Relaxed structures: PbGe3Se4

Biaxial strain was applied to PbGe3Se4 in the (001) plane. Positive strain is tensile. Indices refer to the conventional cell of the ordered crystal (Pm). The atoms and the rest of the lattice relaxed, so that the only stress is the imposed one.

PbGe3Se4 (Pm), relaxed in r2SCAN+rVV10 (VASP):
{"group": "Pm", "cell": {"a": 4.531, "b": 3.918, "c": 11.209, "beta": 90.05}, "sites": [["Ge", "1a", 0.6242, 0, 0.381], ["Ge", "1a", 0.8738, 0, 0.866], ["Ge", "1b", 0.3671, 0.5, 0.6185], ["Pb", "1b", 0.0911, 0.5, 0.1129], ["Se", "1a", 0.0005, 0, 0.6486], ["Se", "1a", 0.5388, 0, 0.158], ["Se", "1b", 0.5084, 0.5, 0.8464], ["Se", "1b", 0.9961, 0.5, 0.3687]]}

PbGe3Se4 (Pm), relaxed in rev-vdW-DF2 (VASP):
{"group": "Pm", "cell": {"a": 4.418, "b": 3.992, "c": 11.298, "beta": 90.3}, "sites": [["Ge", "1a", 0.6255, 0, 0.3816], ["Ge", "1a", 0.878, 0, 0.8656], ["Ge", "1b", 0.3659, 0.5, 0.6182], ["Pb", "1b", 0.087, 0.5, 0.1116], ["Se", "1a", 0.5495, 0, 0.157], ["Se", "1a", 0.9844, 0, 0.6455], ["Se", "1b", 0.0138, 0.5, 0.3705], ["Se", "1b", 0.4959, 0.5, 0.8499]]}

PbGe3Se4 (Pm), relaxed in LDA (CP2K):
{"group": "Pm", "cell": {"a": 4.312, "b": 3.908, "c": 10.959, "beta": 90.27}, "sites": [["Ge", "1a", 0.6182, 0, 0.385], ["Ge", "1a", 0.8813, 0, 0.8673], ["Ge", "1b", 0.3694, 0.5, 0.6148], ["Pb", "1b", 0.0946, 0.5, 0.1103], ["Se", "1a", 0.5458, 0, 0.157], ["Se", "1a", 0.9857, 0, 0.6438], ["Se", "1b", 0.0082, 0.5, 0.3713], ["Se", "1b", 0.4968, 0.5, 0.8505]]}

PbGe3Se4 (Pm), -1.5% biaxial strain in the (001) plane, relaxed in r2SCAN+rVV10 (VASP):
{"group": "Pm", "cell": {"a": 4.463, "b": 3.859, "c": 11.28, "beta": 90.02}, "sites": [["Ge", "1a", 0.6272, 0, 0.3823], ["Ge", "1a", 0.8742, 0, 0.8655], ["Ge", "1b", 0.3671, 0.5, 0.6171], ["Pb", "1b", 0.0867, 0.5, 0.1111], ["Se", "1a", 0.5437, 0, 0.1604], ["Se", "1a", 0.9934, 0, 0.6485], ["Se", "1b", 0.0063, 0.5, 0.3689], ["Se", "1b", 0.5015, 0.5, 0.8463]]}

PbGe3Se4 (Pm), -1.5% biaxial strain in the (001) plane, relaxed in rev-vdW-DF2 (VASP):
{"group": "Pm", "cell": {"a": 4.353, "b": 3.932, "c": 11.372, "beta": 90.45}, "sites": [["Ge", "1a", 0.6287, 0, 0.3835], ["Ge", "1a", 0.8794, 0, 0.8648], ["Ge", "1b", 0.363, 0.5, 0.6165], ["Pb", "1b", 0.0855, 0.5, 0.1084], ["Se", "1a", 0.555, 0, 0.1602], ["Se", "1a", 0.9746, 0, 0.6453], ["Se", "1b", 0.0247, 0.5, 0.371], ["Se", "1b", 0.4891, 0.5, 0.8504]]}

PbGe3Se4 (Pm), -1.5% biaxial strain in the (001) plane, relaxed in LDA (CP2K):
{"group": "Pm", "cell": {"a": 4.248, "b": 3.849, "c": 11.055, "beta": 90.46}, "sites": [["Ge", "1a", 0.6209, 0, 0.3865], ["Ge", "1a", 0.8827, 0, 0.8662], ["Ge", "1b", 0.3637, 0.5, 0.613], ["Pb", "1b", 0.0962, 0.5, 0.1068], ["Se", "1a", 0.5542, 0, 0.1603], ["Se", "1a", 0.9737, 0, 0.6437], ["Se", "1b", 0.019, 0.5, 0.3722], ["Se", "1b", 0.4895, 0.5, 0.8513]]}

PbGe3Se4 (Pm), +1.5% biaxial strain in the (001) plane, relaxed in r2SCAN+rVV10 (VASP):
{"group": "Pm", "cell": {"a": 4.599, "b": 3.976, "c": 11.135, "beta": 90.15}, "sites": [["Ge", "1a", 0.6245, 0, 0.38], ["Ge", "1a", 0.8724, 0, 0.8668], ["Ge", "1b", 0.3641, 0.5, 0.6193], ["Pb", "1b", 0.0963, 0.5, 0.1138], ["Se", "1a", 0.0055, 0, 0.649], ["Se", "1a", 0.5344, 0, 0.156], ["Se", "1b", 0.5145, 0.5, 0.8466], ["Se", "1b", 0.9883, 0.5, 0.3685]]}

PbGe3Se4 (Pm), +1.5% biaxial strain in the (001) plane, relaxed in rev-vdW-DF2 (VASP):
{"group": "Pm", "cell": {"a": 4.485, "b": 4.052, "c": 11.222, "beta": 90.26}, "sites": [["Ge", "1a", 0.6241, 0, 0.3805], ["Ge", "1a", 0.8757, 0, 0.8664], ["Ge", "1b", 0.3657, 0.5, 0.619], ["Pb", "1b", 0.0912, 0.5, 0.1133], ["Se", "1a", 0.5447, 0, 0.1547], ["Se", "1a", 0.9924, 0, 0.6458], ["Se", "1b", 0.0036, 0.5, 0.3706], ["Se", "1b", 0.5025, 0.5, 0.8497]]}

PbGe3Se4 (Pm), +1.5% biaxial strain in the (001) plane, relaxed in LDA (CP2K):
{"group": "Pm", "cell": {"a": 4.377, "b": 3.966, "c": 10.871, "beta": 90.19}, "sites": [["Ge", "1a", 0.6175, 0, 0.3845], ["Ge", "1a", 0.8789, 0, 0.8684], ["Ge", "1b", 0.3693, 0.5, 0.615], ["Pb", "1b", 0.0979, 0.5, 0.1117], ["Se", "1a", 0.5402, 0, 0.155], ["Se", "1a", 0.9941, 0, 0.6441], ["Se", "1b", 0.5035, 0.5, 0.8501], ["Se", "1b", 0.9986, 0.5, 0.3713]]}

PbGe3Se4 (Pm), +3% biaxial strain in the (001) plane, relaxed in r2SCAN+rVV10 (VASP):
{"group": "Pm", "cell": {"a": 4.667, "b": 4.035, "c": 11.053, "beta": 90.16}, "sites": [["Ge", "1a", 0.6244, 0, 0.3797], ["Ge", "1a", 0.8702, 0, 0.8675], ["Ge", "1b", 0.3623, 0.5, 0.6196], ["Pb", "1b", 0.1018, 0.5, 0.1141], ["Se", "1a", 0.0117, 0, 0.6493], ["Se", "1a", 0.5294, 0, 0.1549], ["Se", "1b", 0.5204, 0.5, 0.8465], ["Se", "1b", 0.9798, 0.5, 0.3682]]}

PbGe3Se4 (Pm), +3% biaxial strain in the (001) plane, relaxed in rev-vdW-DF2 (VASP):
{"group": "Pm", "cell": {"a": 4.552, "b": 4.112, "c": 11.146, "beta": 90.27}, "sites": [["Ge", "1a", 0.6233, 0, 0.3801], ["Ge", "1a", 0.874, 0, 0.867], ["Ge", "1b", 0.3643, 0.5, 0.6193], ["Pb", "1b", 0.096, 0.5, 0.1142], ["Se", "1a", 0.5395, 0, 0.1531], ["Se", "1a", 0.9995, 0, 0.6461], ["Se", "1b", 0.5095, 0.5, 0.8495], ["Se", "1b", 0.994, 0.5, 0.3707]]}

PbGe3Se4 (Pm), +3% biaxial strain in the (001) plane, relaxed in LDA (CP2K):
{"group": "Pm", "cell": {"a": 4.442, "b": 4.025, "c": 10.776, "beta": 90.16}, "sites": [["Ge", "1a", 0.6179, 0, 0.3849], ["Ge", "1a", 0.8762, 0, 0.8695], ["Ge", "1b", 0.3673, 0.5, 0.6146], ["Pb", "1b", 0.1026, 0.5, 0.1121], ["Se", "1a", 0.0011, 0, 0.6443], ["Se", "1a", 0.535, 0, 0.1537], ["Se", "1b", 0.5101, 0.5, 0.8496], ["Se", "1b", 0.9897, 0.5, 0.3714]]}

PbGe3Se4 (Pm), +3% biaxial strain in the (001) plane, other dimensions held, relaxed in r2SCAN+rVV10 (VASP):
{"group": "Pm", "cell": {"a": 4.667, "b": 4.035, "c": 11.207, "beta": 90.04}, "sites": [["Ge", "1a", 0.6243, 0, 0.3777], ["Ge", "1a", 0.8698, 0, 0.8657], ["Ge", "1b", 0.3634, 0.5, 0.6222], ["Pb", "1b", 0.1018, 0.5, 0.1163], ["Se", "1a", 0.0108, 0, 0.6499], ["Se", "1a", 0.5307, 0, 0.1553], ["Se", "1b", 0.5183, 0.5, 0.8457], ["Se", "1b", 0.9809, 0.5, 0.3672]]}

PbGe3Se4 (Pm), +3% biaxial strain in the (001) plane, other dimensions held, relaxed in rev-vdW-DF2 (VASP):
{"group": "Pm", "cell": {"a": 4.552, "b": 4.112, "c": 11.295, "beta": 90.33}, "sites": [["Ge", "1a", 0.6258, 0, 0.3771], ["Ge", "1a", 0.8726, 0, 0.8656], ["Ge", "1b", 0.3625, 0.5, 0.6227], ["Pb", "1b", 0.0972, 0.5, 0.1161], ["Se", "1a", 0.5424, 0, 0.1528], ["Se", "1a", 0.9956, 0, 0.6467], ["Se", "1b", 0.5061, 0.5, 0.8495], ["Se", "1b", 0.9978, 0.5, 0.3695]]}

PbGe3Se4 (Pm), +3% biaxial strain in the (001) plane, other dimensions held, relaxed in LDA (CP2K):
{"group": "Pm", "cell": {"a": 4.442, "b": 4.025, "c": 10.96, "beta": 90.28}, "sites": [["Ge", "1a", 0.62, 0, 0.3816], ["Ge", "1a", 0.8758, 0, 0.8669], ["Ge", "1b", 0.3663, 0.5, 0.6185], ["Pb", "1b", 0.1024, 0.5, 0.1149], ["Se", "1a", 0.5374, 0, 0.1538], ["Se", "1a", 0.9973, 0, 0.6446], ["Se", "1b", 0.5069, 0.5, 0.8494], ["Se", "1b", 0.9939, 0.5, 0.3703]]}
